Relaxed structures: ZrTi3N4

In ZrTi3N4, every Ti atom was replaced by V, Cr or Mo. Each began in the structure of ZrTi3N4, and the atoms and the lattice relaxed within its symmetry.

ZrTi3N4 (Cmmm), relaxed in r2SCAN+SOC (our DFT code):
{"group": "Cmmm", "cell": {"a": 6.12, "b": 8.666, "c": 3.067}, "sites": [["N", "4h", 0.2381, 0, 0.5], ["N", "4i", 0, 0.244, 0], ["Ti", "2a", 0, 0, 0], ["Ti", "4f", 0.25, 0.25, 0.5], ["Zr", "2b", 0, 0.5, 0]]}

ZrMo3N4 (Cmmm), unstable to distortion according to a learned potential, relaxed in r2SCAN+SOC (our DFT code):
{"group": "Cmmm", "cell": {"a": 5.74, "b": 8.654, "c": 3.384}, "sites": [["Mo", "2a", 0, 0, 0], ["Mo", "4f", 0.25, 0.25, 0.5], ["N", "4h", 0.2395, 0, 0.5], ["N", "4i", 0, 0.2453, 0], ["Zr", "2b", 0, 0.5, 0]]}

ZrMo3N4 (Cmmm), unstable to distortion according to a learned potential, relaxed in LDA (CP2K):
{"group": "Cmmm", "cell": {"a": 5.678, "b": 8.574, "c": 3.333}, "sites": [["Mo", "2a", 0, 0, 0], ["Mo", "4f", 0.25, 0.25, 0.5], ["N", "4h", 0.2387, 0, 0.5], ["N", "4i", 0, 0.246, 0], ["Zr", "2b", 0, 0.5, 0]]}

ZrMo3N4 (Cmmm), held on the lattice of ZrTi3N4, relaxed in PBE (our DFT code):
{"group": "Cmmm", "cell": {"a": 6.139, "b": 8.691, "c": 3.076}, "sites": [["Mo", "2a", 0, 0, 0], ["Mo", "4f", 0.25, 0.25, 0.5], ["N", "4h", 0.2444, 0, 0.5], ["N", "4i", 0, 0.2454, 0], ["Zr", "2b", 0, 0.5, 0]]}
